Relaxed structures: C7H6N2

Hydrostatic pressure was applied to C7H6N2. The atoms and the lattice relaxed at each pressure.

C7H6N2 (P21), relaxed in HSE06+D3 (VASP):
{"group": "P2_1", "cell": {"a": 7.505, "b": 5.726, "c": 7.636, "beta": 119.27}, "sites": [["C", "2a", 0.1658, 0.9231, 0.5341], ["C", "2a", 0.1822, 0.0804, 0.4028], ["C", "2a", 0.2508, 0.9901, 0.7319], ["C", "2a", 0.2615, 0.4035, 0.2922], ["C", "2a", 0.2877, 0.2945, 0.4698], ["C", "2a", 0.3546, 0.2043, 0.8011], ["C", "2a", 0.3766, 0.3558, 0.6732], ["H", "2a", 0.015, 0.95, 0.0998], ["H", "2a", 0.0855, 0.7592, 0.4814], ["H", "2a", 0.2353, 0.8762, 0.8369], ["H", "2a", 0.3174, 0.5704, 0.2743], ["H", "2a", 0.4147, 0.2506, 0.9574], ["H", "2a", 0.4564, 0.5204, 0.7263], ["N", "2a", 0.1035, 0.0756, 0.2008], ["N", "2a", 0.1503, 0.2712, 0.1343]]}

C7H6N2 (P21), relaxed in rVV10 (our DFT code):
{"group": "P2_1", "cell": {"a": 7.354, "b": 5.696, "c": 7.572, "beta": 118.32}, "sites": [["C", "2a", 0.03, 0.0924, 0.2954], ["C", "2a", 0.1818, 0.2027, 0.4732], ["C", "2a", 0.2202, 0.4218, 0.4058], ["C", "2a", 0.2978, 0.1398, 0.6774], ["C", "2a", 0.3683, 0.5816, 0.537], ["C", "2a", 0.4493, 0.2941, 0.8056], ["C", "2a", 0.4832, 0.5126, 0.7359], ["H", "2a", 0.0436, 0.4224, 0.7224], ["H", "2a", 0.0842, 0.5559, 0.0993], ["H", "2a", 0.2718, 0.9721, 0.7312], ["H", "2a", 0.3947, 0.7488, 0.4836], ["H", "2a", 0.3955, 0.1283, 0.1591], ["H", "2a", 0.4533, 0.7464, 0.0379], ["N", "2a", 0.0188, 0.7276, 0.8652], ["N", "2a", 0.0961, 0.4284, 0.2024]]}

C7H6N2 (P21), relaxed in r2SCAN+D3(BJ) (our DFT code):
{"group": "P2_1", "cell": {"a": 7.343, "b": 5.686, "c": 7.545, "beta": 118.26}, "sites": [["C", "2a", 0.03, 0.0954, 0.2932], ["C", "2a", 0.1818, 0.2035, 0.4714], ["C", "2a", 0.2207, 0.4219, 0.4052], ["C", "2a", 0.297, 0.1394, 0.6746], ["C", "2a", 0.3687, 0.5802, 0.5365], ["C", "2a", 0.4481, 0.2921, 0.8029], ["C", "2a", 0.4827, 0.51, 0.7343], ["H", "2a", 0.0444, 0.4267, 0.7258], ["H", "2a", 0.0852, 0.5573, 0.1013], ["H", "2a", 0.2704, 0.9724, 0.7276], ["H", "2a", 0.3959, 0.7466, 0.484], ["H", "2a", 0.396, 0.1241, 0.1606], ["H", "2a", 0.4553, 0.7438, 0.0413], ["N", "2a", 0.0175, 0.7317, 0.8652], ["N", "2a", 0.0971, 0.4298, 0.2028]]}

C7H6N2 (P21), at 0.5 GPa, relaxed in HSE06+D3 (VASP):
{"group": "P2_1", "cell": {"a": 7.372, "b": 5.655, "c": 7.558, "beta": 119.08}, "sites": [["C", "2a", 0.1684, 0.9206, 0.5408], ["C", "2a", 0.1854, 0.0763, 0.4061], ["C", "2a", 0.2516, 0.9939, 0.7385], ["C", "2a", 0.2634, 0.4007, 0.2889], ["C", "2a", 0.2904, 0.2947, 0.4699], ["C", "2a", 0.3551, 0.2124, 0.8047], ["C", "2a", 0.3784, 0.3619, 0.6737], ["H", "2a", 0.0163, 0.9378, 0.1027], ["H", "2a", 0.0886, 0.7535, 0.4903], ["H", "2a", 0.2349, 0.8819, 0.846], ["H", "2a", 0.3181, 0.5696, 0.2676], ["H", "2a", 0.414, 0.2633, 0.961], ["H", "2a", 0.4581, 0.5296, 0.7246], ["N", "2a", 0.1064, 0.0663, 0.2027], ["N", "2a", 0.1524, 0.2627, 0.1323]]}

C7H6N2 (P21), at 0.5 GPa, relaxed in rVV10 (our DFT code):
{"group": "P2_1", "cell": {"a": 7.234, "b": 5.642, "c": 7.506, "beta": 118.13}, "sites": [["C", "2a", 0.0285, 0.0915, 0.295], ["C", "2a", 0.1816, 0.2018, 0.4748], ["C", "2a", 0.2206, 0.4239, 0.4084], ["C", "2a", 0.2993, 0.1365, 0.6799], ["C", "2a", 0.3708, 0.5843, 0.5412], ["C", "2a", 0.4536, 0.2911, 0.8095], ["C", "2a", 0.4881, 0.5126, 0.7407], ["H", "2a", 0.0458, 0.4195, 0.7244], ["H", "2a", 0.085, 0.5615, 0.1004], ["H", "2a", 0.2728, 0.9667, 0.7333], ["H", "2a", 0.3882, 0.1282, 0.1532], ["H", "2a", 0.3972, 0.7538, 0.4882], ["H", "2a", 0.4472, 0.7413, 0.0336], ["N", "2a", 0.0202, 0.7297, 0.8657], ["N", "2a", 0.0956, 0.4325, 0.2037]]}

C7H6N2 (P21), at 0.5 GPa, relaxed in r2SCAN+D3(BJ) (our DFT code):
{"group": "P2_1", "cell": {"a": 7.215, "b": 5.628, "c": 7.464, "beta": 117.95}, "sites": [["C", "2a", 0.0269, 0.0963, 0.2914], ["C", "2a", 0.1804, 0.203, 0.4722], ["C", "2a", 0.2211, 0.4249, 0.4079], ["C", "2a", 0.297, 0.135, 0.6762], ["C", "2a", 0.3719, 0.5825, 0.5415], ["C", "2a", 0.4516, 0.2869, 0.8065], ["C", "2a", 0.4879, 0.5081, 0.7396], ["H", "2a", 0.0489, 0.4258, 0.73], ["H", "2a", 0.0865, 0.566, 0.103], ["H", "2a", 0.2692, 0.9656, 0.7281], ["H", "2a", 0.3879, 0.1212, 0.1537], ["H", "2a", 0.3999, 0.7515, 0.49], ["H", "2a", 0.4503, 0.7353, 0.0375], ["N", "2a", 0.0198, 0.7367, 0.8666], ["N", "2a", 0.0968, 0.436, 0.2042]]}

C7H6N2 (P21), at 1 GPa, relaxed in HSE06+D3 (VASP):
{"group": "P2_1", "cell": {"a": 7.288, "b": 5.579, "c": 7.498, "beta": 118.77}, "sites": [["C", "2a", 0.1689, 0.9173, 0.5432], ["C", "2a", 0.1866, 0.0748, 0.4077], ["C", "2a", 0.2514, 0.9921, 0.7417], ["C", "2a", 0.2653, 0.4033, 0.289], ["C", "2a", 0.2923, 0.2961, 0.4713], ["C", "2a", 0.3554, 0.2136, 0.8078], ["C", "2a", 0.38, 0.3646, 0.6759], ["H", "2a", 0.0155, 0.9345, 0.1027], ["H", "2a", 0.0887, 0.748, 0.4925], ["H", "2a", 0.2339, 0.879, 0.8499], ["H", "2a", 0.3206, 0.5742, 0.267], ["H", "2a", 0.4138, 0.2656, 0.9647], ["H", "2a", 0.4603, 0.5344, 0.727], ["N", "2a", 0.1071, 0.0643, 0.2033], ["N", "2a", 0.1534, 0.2632, 0.1319]]}

C7H6N2 (P21), at 1 GPa, relaxed in rVV10 (our DFT code):
{"group": "P2_1", "cell": {"a": 7.124, "b": 5.605, "c": 7.444, "beta": 117.83}, "sites": [["C", "2a", 0.0273, 0.0917, 0.2939], ["C", "2a", 0.1811, 0.2013, 0.4756], ["C", "2a", 0.2211, 0.4261, 0.4107], ["C", "2a", 0.2999, 0.1333, 0.6812], ["C", "2a", 0.3732, 0.5863, 0.5452], ["C", "2a", 0.4567, 0.2874, 0.8122], ["C", "2a", 0.4922, 0.5115, 0.7447], ["H", "2a", 0.0478, 0.4182, 0.7273], ["H", "2a", 0.0861, 0.5677, 0.1019], ["H", "2a", 0.2727, 0.9618, 0.7338], ["H", "2a", 0.3821, 0.1266, 0.148], ["H", "2a", 0.3998, 0.7578, 0.493], ["H", "2a", 0.4427, 0.7353, 0.0308], ["N", "2a", 0.0209, 0.7329, 0.8664], ["N", "2a", 0.0959, 0.4368, 0.205]]}

C7H6N2 (P21), at 1 GPa, relaxed in r2SCAN+D3(BJ) (our DFT code):
{"group": "P2_1", "cell": {"a": 7.08, "b": 5.599, "c": 7.396, "beta": 117.5}, "sites": [["C", "2a", 0.0277, 0.0929, 0.2924], ["C", "2a", 0.1809, 0.2015, 0.474], ["C", "2a", 0.2207, 0.4256, 0.4093], ["C", "2a", 0.2989, 0.1336, 0.6789], ["C", "2a", 0.3716, 0.5854, 0.5431], ["C", "2a", 0.4544, 0.2875, 0.8093], ["C", "2a", 0.4897, 0.5107, 0.7419], ["H", "2a", 0.0475, 0.4204, 0.7292], ["H", "2a", 0.086, 0.5669, 0.1024], ["H", "2a", 0.2719, 0.9628, 0.7314], ["H", "2a", 0.3854, 0.1254, 0.1513], ["H", "2a", 0.3985, 0.756, 0.491], ["H", "2a", 0.4458, 0.7358, 0.0342], ["N", "2a", 0.0196, 0.7343, 0.8664], ["N", "2a", 0.0962, 0.4362, 0.2046]]}

C7H6N2 (P21), at 1.5 GPa, relaxed in HSE06+D3 (VASP):
{"group": "P2_1", "cell": {"a": 7.189, "b": 5.544, "c": 7.455, "beta": 118.69}, "sites": [["C", "2a", 0.1699, 0.9152, 0.5454], ["C", "2a", 0.1878, 0.0736, 0.4092], ["C", "2a", 0.2513, 0.9914, 0.7444], ["C", "2a", 0.2661, 0.4047, 0.2893], ["C", "2a", 0.2936, 0.297, 0.4726], ["C", "2a", 0.3552, 0.215, 0.8103], ["C", "2a", 0.3808, 0.3668, 0.678], ["H", "2a", 0.0152, 0.9314, 0.1028], ["H", "2a", 0.0897, 0.7442, 0.4945], ["H", "2a", 0.2332, 0.8777, 0.853], ["H", "2a", 0.3211, 0.577, 0.2667], ["H", "2a", 0.4128, 0.2682, 0.9675], ["H", "2a", 0.4612, 0.538, 0.7291], ["N", "2a", 0.1077, 0.0623, 0.2039], ["N", "2a", 0.1537, 0.2627, 0.1318]]}

C7H6N2 (P21), at 1.5 GPa, relaxed in rVV10 (our DFT code):
{"group": "P2_1", "cell": {"a": 7.042, "b": 5.57, "c": 7.4, "beta": 117.64}, "sites": [["C", "2a", 0.0267, 0.0908, 0.2935], ["C", "2a", 0.1808, 0.2006, 0.4764], ["C", "2a", 0.2213, 0.4274, 0.4122], ["C", "2a", 0.3006, 0.1312, 0.6826], ["C", "2a", 0.3745, 0.5882, 0.5476], ["C", "2a", 0.459, 0.2857, 0.8143], ["C", "2a", 0.495, 0.5117, 0.7474], ["H", "2a", 0.0487, 0.4158, 0.7288], ["H", "2a", 0.0868, 0.5713, 0.1024], ["H", "2a", 0.2731, 0.9583, 0.735], ["H", "2a", 0.3779, 0.127, 0.1447], ["H", "2a", 0.4011, 0.7612, 0.4956], ["H", "2a", 0.4394, 0.7323, 0.0285], ["N", "2a", 0.0212, 0.7338, 0.8669], ["N", "2a", 0.0961, 0.4392, 0.2057]]}

C7H6N2 (P21), at 1.5 GPa, relaxed in r2SCAN+D3(BJ) (our DFT code):
{"group": "P2_1", "cell": {"a": 6.994, "b": 5.563, "c": 7.347, "beta": 117.3}, "sites": [["C", "2a", 0.0268, 0.092, 0.2919], ["C", "2a", 0.1805, 0.2009, 0.4749], ["C", "2a", 0.2209, 0.4269, 0.4108], ["C", "2a", 0.2996, 0.1315, 0.6804], ["C", "2a", 0.3731, 0.5873, 0.5457], ["C", "2a", 0.4569, 0.2856, 0.8117], ["C", "2a", 0.4927, 0.5109, 0.7449], ["H", "2a", 0.0488, 0.4181, 0.7308], ["H", "2a", 0.0866, 0.5706, 0.1028], ["H", "2a", 0.2722, 0.9592, 0.7328], ["H", "2a", 0.3809, 0.1257, 0.1476], ["H", "2a", 0.4, 0.7595, 0.4938], ["H", "2a", 0.4422, 0.7326, 0.0316], ["N", "2a", 0.0201, 0.7354, 0.867], ["N", "2a", 0.0963, 0.4386, 0.2052]]}

C7H6N2 (P21), at 2 GPa, relaxed in HSE06+D3 (VASP):
{"group": "P2_1", "cell": {"a": 7.063, "b": 5.538, "c": 7.367, "beta": 118.03}, "sites": [["C", "2a", 0.0248, 0.0936, 0.291], ["C", "2a", 0.1801, 0.2021, 0.4746], ["C", "2a", 0.2211, 0.4271, 0.4104], ["C", "2a", 0.2999, 0.1319, 0.6806], ["C", "2a", 0.3748, 0.5868, 0.5463], ["C", "2a", 0.458, 0.2847, 0.8124], ["C", "2a", 0.4944, 0.5098, 0.7457], ["H", "2a", 0.0516, 0.4197, 0.7316], ["H", "2a", 0.0859, 0.5706, 0.1023], ["H", "2a", 0.2721, 0.9593, 0.7324], ["H", "2a", 0.3784, 0.1241, 0.146], ["H", "2a", 0.4027, 0.759, 0.4946], ["H", "2a", 0.4402, 0.7307, 0.0304], ["N", "2a", 0.0214, 0.7366, 0.8675], ["N", "2a", 0.0953, 0.4388, 0.2044]]}

C7H6N2 (P21), at 2 GPa, relaxed in rVV10 (our DFT code):
{"group": "P2_1", "cell": {"a": 6.971, "b": 5.542, "c": 7.361, "beta": 117.47}, "sites": [["C", "2a", 0.0281, 0.0872, 0.2951], ["C", "2a", 0.1821, 0.1992, 0.4783], ["C", "2a", 0.2214, 0.4273, 0.4129], ["C", "2a", 0.303, 0.1309, 0.6854], ["C", "2a", 0.3744, 0.5904, 0.5479], ["C", "2a", 0.4615, 0.2875, 0.8167], ["C", "2a", 0.4963, 0.5149, 0.7486], ["H", "2a", 0.0465, 0.4107, 0.7267], ["H", "2a", 0.0861, 0.5702, 0.1012], ["H", "2a", 0.2764, 0.9572, 0.7389], ["H", "2a", 0.3766, 0.132, 0.1438], ["H", "2a", 0.3997, 0.7643, 0.4948], ["H", "2a", 0.4357, 0.7347, 0.0255], ["N", "2a", 0.0207, 0.7305, 0.8663], ["N", "2a", 0.0958, 0.4379, 0.2057]]}

C7H6N2 (P21), at 2 GPa, relaxed in r2SCAN+D3(BJ) (our DFT code):
{"group": "P2_1", "cell": {"a": 6.943, "b": 5.519, "c": 7.312, "beta": 117.33}, "sites": [["C", "2a", 0.0271, 0.0896, 0.2927], ["C", "2a", 0.1812, 0.1998, 0.4766], ["C", "2a", 0.2214, 0.4276, 0.412], ["C", "2a", 0.3017, 0.1303, 0.6831], ["C", "2a", 0.3745, 0.5896, 0.5471], ["C", "2a", 0.4601, 0.2858, 0.8146], ["C", "2a", 0.4957, 0.5127, 0.7471], ["H", "2a", 0.0484, 0.414, 0.7302], ["H", "2a", 0.0865, 0.5718, 0.1021], ["H", "2a", 0.2745, 0.9569, 0.7361], ["H", "2a", 0.3769, 0.1284, 0.1451], ["H", "2a", 0.4008, 0.763, 0.4945], ["H", "2a", 0.4377, 0.7322, 0.0281], ["N", "2a", 0.0203, 0.734, 0.8669], ["N", "2a", 0.0959, 0.4391, 0.2054]]}
